Relaxed structures: RhBi4

One point defect at a time was put into RhBi4: Rh vacancy; Bi vacancy; N interstitial. The perfect cell has 30 atoms. Its lattice was held, and the atoms relaxed.

RhBi4 (C2/m), relaxed in r2SCAN:
{"group": "C2/m", "cell": {"a": 9.442, "b": 9.442, "c": 6.157, "beta": 90.0}, "sites": [["Bi", "4i", 0.0731, 0.5, 0.7518], ["Bi", "4i", 0.0734, 0, 0.2476], ["Bi", "8j", 0.2498, 0.1771, 0.7546], ["Rh", "4g", 0, 0.2502, 0]]}

RhBi4 (C2/m), relaxed in PBEsol:
{"group": "C2/m", "cell": {"a": 9.387, "b": 9.387, "c": 6.022, "beta": 90.0}, "sites": [["Bi", "4i", 0.0747, 0, 0.2499], ["Bi", "4i", 0.075, 0.5, 0.7498], ["Bi", "8j", 0.2497, 0.1754, 0.7513], ["Rh", "4g", 0, 0.2504, 0]]}

A neutral Rh vacancy in RhBi4 (C2/m), 30-atom cell, relaxed in r2SCAN:
{"group": "C2", "cell": {"a": 15.517, "b": 9.442, "c": 11.272, "beta": 94.38}, "sites": [["Bi", "4c", 0.0002, 0.5644, 0.7503], ["Bi", "4c", 0.0057, 0.9197, 0.7449], ["Bi", "4c", 0.0516, 0.2536, 0.1323], ["Bi", "4c", 0.0616, 0.2518, 0.6317], ["Bi", "4c", 0.1059, 0.7486, 0.0245], ["Bi", "4c", 0.1071, 0.7513, 0.5417], ["Bi", "4c", 0.1651, 0.0804, 0.9064], ["Bi", "4c", 0.1654, 0.07, 0.4169], ["Bi", "4c", 0.1684, 0.4379, 0.923], ["Bi", "4c", 0.169, 0.4267, 0.4225], ["Bi", "4c", 0.2252, 0.745, 0.288], ["Bi", "4c", 0.2309, 0.751, 0.7985], ["Rh", "2a", 0, 0.5019, 0], ["Rh", "4c", 0.1687, 0.9992, 0.6657], ["Rh", "4c", 0.1704, 0.4995, 0.6731]]}

A neutral Rh vacancy in RhBi4 (C2/m), 30-atom cell, relaxed in PBEsol:
{"group": "C2", "cell": {"a": 15.27, "b": 9.387, "c": 11.153, "beta": 95.26}, "sites": [["Bi", "4c", 0.0001, 0.5699, 0.2503], ["Bi", "4c", 0.004, 0.9217, 0.7511], ["Bi", "4c", 0.0543, 0.2518, 0.1338], ["Bi", "4c", 0.0593, 0.2518, 0.6323], ["Bi", "4c", 0.1075, 0.7507, 0.5364], ["Bi", "4c", 0.1079, 0.7478, 0.0279], ["Bi", "4c", 0.1646, 0.0722, 0.4158], ["Bi", "4c", 0.1659, 0.0798, 0.9104], ["Bi", "4c", 0.1681, 0.4243, 0.4205], ["Bi", "4c", 0.1686, 0.432, 0.9214], ["Bi", "4c", 0.224, 0.7467, 0.294], ["Bi", "4c", 0.2293, 0.7512, 0.7997], ["Rh", "2a", 0, 0.501, 0], ["Rh", "4c", 0.1676, 0.9995, 0.6657], ["Rh", "4c", 0.1697, 0.5, 0.6715]]}

A neutral Bi vacancy in RhBi4 (C2/m), 30-atom cell, relaxed in r2SCAN:
29
Lattice="6.6767 0 6.1567 0 6.6767 6.1567 -6.6767 -6.6767 6.1567" pbc="T T T"
Bi 2.257 1.218 4.601
Bi -1.187 2.212 4.587
Bi -2.111 -1.229 5.045
Rh -3.531 -3.451 6.021
Rh 0.122 0.186 6.03
Rh 6.628 -0.029 6.206
Bi -4.443 -1.241 7.589
Bi 2.001 -1.213 7.637
Bi -2.087 1.075 7.61
Bi -5.562 -4.511 7.653
Bi 4.448 1.171 7.678
Bi 1.174 2.238 7.67
Bi 2.154 5.553 7.696
Bi -1.258 4.535 7.779
Bi 1.111 -2.16 10.705
Bi -2.102 -1.208 10.744
Bi -1.173 -4.51 10.812
Bi -5.491 -2.154 10.815
Bi -4.517 1.046 10.763
Bi 2.205 1.142 10.801
Bi -1.194 2.176 10.799
Bi 1.15 4.513 10.821
Bi 4.518 5.466 10.864
Rh -3.321 -3.282 12.323
Rh 0.042 -0.023 12.294
Rh 3.384 3.278 12.371
Bi -1.187 -2.078 13.8
Bi -2.1 1.369 13.793
Bi 1.225 2.096 13.851

A neutral Bi vacancy in RhBi4 (C2/m), 30-atom cell, relaxed in PBEsol:
29
Lattice="6.6378 0 6.0216 0 6.6378 6.0216 -6.6378 -6.6378 6.0216" pbc="T T T"
Bi 2.244 1.201 4.484
Bi -1.173 2.201 4.485
Bi -2.088 -1.23 4.885
Rh -3.49 -3.424 5.892
Rh 0.114 0.167 5.904
Rh 6.594 -0.027 6.064
Bi -5.534 -4.476 7.494
Bi -4.417 -1.221 7.452
Bi 2.017 -1.173 7.491
Bi -2.089 1.068 7.473
Bi 4.412 1.155 7.524
Bi 1.158 2.229 7.519
Bi 2.161 5.531 7.539
Bi -1.234 4.502 7.633
Bi 1.11 -2.156 10.47
Bi -2.1 -1.195 10.473
Bi -4.484 1.041 10.502
Bi -1.174 2.158 10.543
Bi -1.152 -4.477 10.565
Bi -5.471 -2.154 10.564
Bi 2.205 1.119 10.557
Bi 1.15 4.475 10.567
Bi 4.477 5.446 10.603
Rh 0.032 -0.019 12.034
Rh -3.302 -3.266 12.052
Rh 3.358 3.271 12.107
Bi -1.166 -2.089 13.519
Bi -2.124 1.32 13.51
Bi 1.169 2.139 13.548

A neutral N interstitial in RhBi4 (C2/m), 30-atom cell, relaxed in r2SCAN:
31
Lattice="6.6767 0 6.1567 0 6.6767 6.1567 -6.6767 -6.6767 6.1567" pbc="T T T"
Bi 2.242 1.367 4.535
Bi -2.075 -1.119 4.678
Bi -1.143 2.195 4.856
Rh -3.317 -3.276 6.129
Rh -6.642 -6.64 6.211
Rh -0.074 0.001 6.379
Bi -5.493 -4.443 7.683
Bi -1.182 -2.205 7.722
Bi -4.5 -1.162 7.699
Bi 2.217 -1.121 7.747
Bi 4.539 1.2 7.734
Bi 1.197 2.179 7.736
Bi -1.159 4.536 7.736
Bi 2.139 5.477 7.691
Bi -2.18 1.159 7.851
N -2.37 -5.708 9.661
Bi 1.323 -2.016 10.746
Bi -1.045 2.293 10.741
Bi 4.705 5.58 10.692
Bi -5.45 -2.111 10.83
Bi -2.128 -1.153 10.785
Bi -4.491 1.21 10.785
Bi 2.22 1.264 10.834
Bi 1.367 4.706 10.931
Bi -1.093 -4.431 10.957
Rh 0.062 0.021 12.286
Rh -3.302 -3.303 12.368
Rh 3.34 3.265 12.536
Bi -2.271 1.067 13.569
Bi -1.104 -2.155 13.84
Bi 1.133 2.156 13.879

A neutral N interstitial in RhBi4 (C2/m), 30-atom cell, relaxed in PBEsol:
31
Lattice="6.6378 0 6.0216 0 6.6378 6.0216 -6.6378 -6.6378 6.0216" pbc="T T T"
Rh 0.051 0.038 0.087
Bi 2.211 1.327 4.5
Bi -2.09 -1.096 4.561
Bi -1.121 2.198 4.69
Rh -3.298 -3.256 5.977
Rh 3.357 3.37 6.109
Rh -0.044 0.009 6.201
Bi -5.455 -4.406 7.544
Bi -4.459 -1.141 7.523
Bi -1.159 -2.19 7.556
Bi 2.22 -1.098 7.571
Bi -2.171 1.148 7.648
Bi 4.512 1.193 7.589
Bi 1.181 2.183 7.595
Bi -1.136 4.5 7.595
Bi 2.159 5.478 7.567
N -2.369 -5.688 9.455
Bi 1.273 -2.046 10.477
Bi -2.132 -1.145 10.539
Bi -4.463 1.187 10.539
Bi -1.039 2.28 10.472
Bi 4.646 5.53 10.521
Bi -5.423 -2.104 10.59
Bi 2.223 1.229 10.583
Bi -1.077 -4.396 10.712
Bi 1.295 4.614 10.654
Rh 0.063 0.021 11.998
Rh 3.328 3.275 12.223
Bi -2.242 1.077 13.256
Bi -1.087 -2.136 13.565
Bi 1.129 2.16 13.577
